Relaxed structures: MgCdHgTe3

In MgCdHgTe3, one Cd atom in 4 was replaced by V, Mn or In. All runs used one cell of 24 atoms, in which the atoms and the lattice relaxed.

V substituting for Cd in MgCdHgTe3 (P-4m2), 1 in 4, spin-polarized, relaxed in r2SCAN (VASP):
24
Lattice="-4.6654 4.6059 0 -4.6654 -4.6059 0 4.6654 0 19.2927" pbc="T T T"
Te -6.994 0 1.62
Te -2.337 0 1.62
Mg -2.333 -2.303 3.201
Mg -2.333 2.303 3.201
Te -4.665 -2.316 4.751
Te -4.665 2.316 4.751
Cd -4.665 0 6.397
Cd 0 0 6.449
Te -6.978 0 8.042
Te -2.353 0 8.042
Hg -2.333 -2.303 9.715
Hg -2.333 2.303 9.715
Te 0 -2.16 11.358
Te 0 2.16 11.358
Cd -4.665 0 12.788
V 0 0 13.052
Te -2.357 0 14.452
Te 2.357 0 14.452
Mg -2.333 -2.303 16.052
Mg -2.333 2.303 16.052
Te 0 -2.305 17.594
Te 0 2.305 17.594
Hg -4.665 0 19.283
Hg 0 0 19.268

V substituting for Cd in MgCdHgTe3 (P-4m2), 1 in 4, spin-polarized, relaxed in PBEsol (VASP):
24
Lattice="-4.6103 4.5814 0 -4.6103 -4.5814 0 4.6103 0 19.1674" pbc="T T T"
Hg 0 0 0.006
Te -6.899 0 1.594
Te -2.321 0 1.594
Mg -2.305 -2.291 3.184
Mg -2.305 2.291 3.184
Te -4.61 -2.31 4.755
Te -4.61 2.31 4.755
Cd -4.61 0 6.36
Cd 0 0 6.433
Te -6.889 0 8.017
Te -2.332 0 8.017
Hg -2.305 -2.291 9.657
Hg -2.305 2.291 9.657
Te 0 -2.133 11.325
Te 0 2.133 11.325
Cd -4.61 0 12.735
V 0 0 12.905
Te -2.262 0 14.3
Te 2.262 0 14.3
Mg -2.305 -2.291 15.922
Mg -2.305 2.291 15.922
Te 0 -2.31 17.477
Te 0 2.31 17.477
Hg 0 0 19.109

Mn substituting for Cd in MgCdHgTe3 (P-4m2), 1 in 4, spin-polarized, relaxed in r2SCAN (VASP):
24
Lattice="-4.619 4.6196 0 -4.619 -4.6196 0 4.619 0 19.4135" pbc="T T T"
Hg 0 0 0.004
Te -6.916 0 1.642
Te -2.322 0 1.642
Mg -2.31 -2.31 3.212
Mg -2.31 2.31 3.212
Te -4.619 -2.317 4.791
Te -4.619 2.317 4.791
Cd -4.619 0 6.437
Cd 0 0 6.463
Te -6.919 0 8.095
Te -2.319 0 8.095
Hg -2.31 -2.31 9.754
Hg -2.31 2.31 9.754
Te 0 -2.248 11.419
Te 0 2.248 11.419
Cd -4.619 0 12.984
Mn 0 0 12.987
Te -2.247 0 14.57
Te 2.247 0 14.57
Mg -2.31 -2.31 16.155
Mg -2.31 2.31 16.155
Te 0 -2.326 17.725
Te 0 2.326 17.725
Hg 0 0 19.362

Mn substituting for Cd in MgCdHgTe3 (P-4m2), 1 in 4, spin-polarized, relaxed in PBEsol (VASP):
24
Lattice="-4.5822 4.5834 0 -4.5822 -4.5834 0 4.5822 0 19.2306" pbc="T T T"
Te -6.859 0 1.611
Te -2.306 0 1.611
Mg -2.291 -2.292 3.192
Mg -2.291 2.292 3.192
Te -4.582 -2.301 4.779
Te -4.582 2.301 4.779
Cd -4.582 0 6.397
Cd 0 0 6.432
Te -6.861 0 8.041
Te -2.304 0 8.041
Hg -2.291 -2.292 9.679
Hg -2.291 2.292 9.679
Te 0 -2.208 11.327
Te 0 2.208 11.327
Cd -4.582 0 12.842
Mn 0 0 12.852
Te -2.211 0 14.381
Te 2.211 0 14.381
Mg -2.291 -2.292 15.975
Mg -2.291 2.292 15.975
Te 0 -2.309 17.555
Te 0 2.309 17.555
Hg 0 0 19.168
Hg 4.582 0 19.228

In substituting for Cd in MgCdHgTe3 (P-4m2), 1 in 4, relaxed in r2SCAN (VASP):
24
Lattice="-4.6523 4.6633 0 -4.6523 -4.6633 0 4.6523 0 19.5664" pbc="T T T"
Hg -4.652 0 0.045
Hg 0 0 0.015
Te -6.989 0 1.683
Te -2.316 0 1.683
Mg -2.326 -2.332 3.233
Mg -2.326 2.332 3.233
Te -4.652 -2.329 4.799
Te -4.652 2.329 4.799
Cd -4.652 0 6.439
Cd 0 0 6.431
Te -6.981 0 8.078
Te -2.323 0 8.078
Hg -2.326 -2.332 9.706
Hg -2.326 2.332 9.706
Te 0 -2.343 11.418
Te 0 2.343 11.418
Cd -4.652 0 13.053
In 0 0 13.133
Te -2.394 0 14.812
Te 2.394 0 14.812
Mg -2.326 -2.332 16.399
Mg -2.326 2.332 16.399
Te 0 -2.321 17.929
Te 0 2.321 17.929

In substituting for Cd in MgCdHgTe3 (P-4m2), 1 in 4, relaxed in PBEsol (VASP):
24
Lattice="-4.6203 4.6305 0 -4.6203 -4.6305 0 4.6203 0 19.4044" pbc="T T T"
Hg -4.62 0 0.041
Hg 0 0 0.019
Te -6.939 0 1.659
Te -2.302 0 1.659
Mg -2.31 -2.315 3.217
Mg -2.31 2.315 3.217
Te -4.62 -2.313 4.791
Te -4.62 2.313 4.791
Cd -4.62 0 6.403
Cd 0 0 6.397
Te -6.932 0 8.022
Te -2.308 0 8.022
Hg -2.31 -2.315 9.629
Hg -2.31 2.315 9.629
Te 0 -2.333 11.306
Te 0 2.333 11.306
Cd -4.62 0 12.929
In 0 0 13.002
Te -2.379 0 14.659
Te 2.379 0 14.659
Mg -2.31 -2.315 16.254
Mg -2.31 2.315 16.254
Te 0 -2.307 17.792
Te 0 2.307 17.792
